Relaxed structures: Ga4AsSb3

In Ga4AsSb3 at 0.5 GPa, every Ga atom was replaced by B, Al or In. Each began in the structure of Ga4AsSb3, and the atoms and the lattice relaxed at 0.5 GPa within its symmetry.

B4AsSb3 (Cm), at 0.5 GPa, relaxed in r2SCAN (VASP):
{"group": "Cm", "cell": {"a": 12.034, "b": 3.632, "c": 6.295, "beta": 99.98}, "sites": [["As", "2a", 0.4368, 0.5, 0.3103], ["B", "2a", 0.2466, 0, 0.7491], ["B", "2a", 0.2616, 0.5, 0.253], ["B", "2a", 0.4942, 0, 0.4815], ["B", "2a", 0.4979, 0.5, 0.0173], ["Sb", "2a", 0.1863, 0.5, 0.5566], ["Sb", "2a", 0.19, 0, 0.0683], ["Sb", "2a", 0.4366, 0, 0.8139]]}

B4AsSb3 (Cm), at 0.5 GPa, relaxed in PBEsol (VASP):
{"group": "Cm", "cell": {"a": 11.989, "b": 3.617, "c": 6.27, "beta": 99.99}, "sites": [["As", "2a", 0.4369, 0.5, 0.3107], ["B", "2a", 0.2467, 0, 0.7491], ["B", "2a", 0.2616, 0.5, 0.2532], ["B", "2a", 0.494, 0, 0.4813], ["B", "2a", 0.498, 0.5, 0.0174], ["Sb", "2a", 0.1861, 0.5, 0.5564], ["Sb", "2a", 0.1899, 0, 0.0684], ["Sb", "2a", 0.4367, 0, 0.8137]]}

Al4AsSb3 (Cm), at 0.5 GPa, relaxed in r2SCAN (VASP):
{"group": "Cm", "cell": {"a": 14.16, "b": 4.274, "c": 7.397, "beta": 100.07}, "sites": [["Al", "2a", 0.2468, 0, 0.7494], ["Al", "2a", 0.2614, 0.5, 0.2524], ["Al", "2a", 0.4945, 0, 0.483], ["Al", "2a", 0.4974, 0.5, 0.0156], ["As", "2a", 0.4386, 0.5, 0.314], ["Sb", "2a", 0.1853, 0.5, 0.5548], ["Sb", "2a", 0.1889, 0, 0.0688], ["Sb", "2a", 0.4372, 0, 0.812]]}

Al4AsSb3 (Cm), at 0.5 GPa, relaxed in PBEsol (VASP):
{"group": "Cm", "cell": {"a": 14.133, "b": 4.268, "c": 7.381, "beta": 100.1}, "sites": [["Al", "2a", 0.0028, 0, 0.9845], ["Al", "2a", 0.0054, 0.5, 0.5168], ["Al", "2a", 0.2386, 0, 0.7479], ["Al", "2a", 0.2533, 0.5, 0.2507], ["As", "2a", 0.0612, 0, 0.6855], ["Sb", "2a", 0.0627, 0.5, 0.1881], ["Sb", "2a", 0.3113, 0.5, 0.9311], ["Sb", "2a", 0.3147, 0, 0.4455]]}

In4AsSb3 (Cm), at 0.5 GPa, relaxed in r2SCAN (VASP):
{"group": "Cm", "cell": {"a": 15.06, "b": 4.546, "c": 7.865, "beta": 100.12}, "sites": [["As", "2a", 0.0612, 0, 0.6859], ["In", "2a", 0.0025, 0, 0.9868], ["In", "2a", 0.0046, 0.5, 0.5143], ["In", "2a", 0.2397, 0, 0.7483], ["In", "2a", 0.2532, 0.5, 0.2502], ["Sb", "2a", 0.0631, 0.5, 0.1881], ["Sb", "2a", 0.3115, 0.5, 0.9318], ["Sb", "2a", 0.3141, 0, 0.4446]]}

In4AsSb3 (Cm), at 0.5 GPa, relaxed in PBEsol (VASP):
{"group": "Cm", "cell": {"a": 14.98, "b": 4.524, "c": 7.823, "beta": 100.14}, "sites": [["As", "2a", 0.061, 0, 0.6855], ["In", "2a", 0.0026, 0, 0.9869], ["In", "2a", 0.0046, 0.5, 0.514], ["In", "2a", 0.2397, 0, 0.7486], ["In", "2a", 0.2532, 0.5, 0.2502], ["Sb", "2a", 0.0631, 0.5, 0.1881], ["Sb", "2a", 0.3117, 0.5, 0.9319], ["Sb", "2a", 0.314, 0, 0.4447]]}
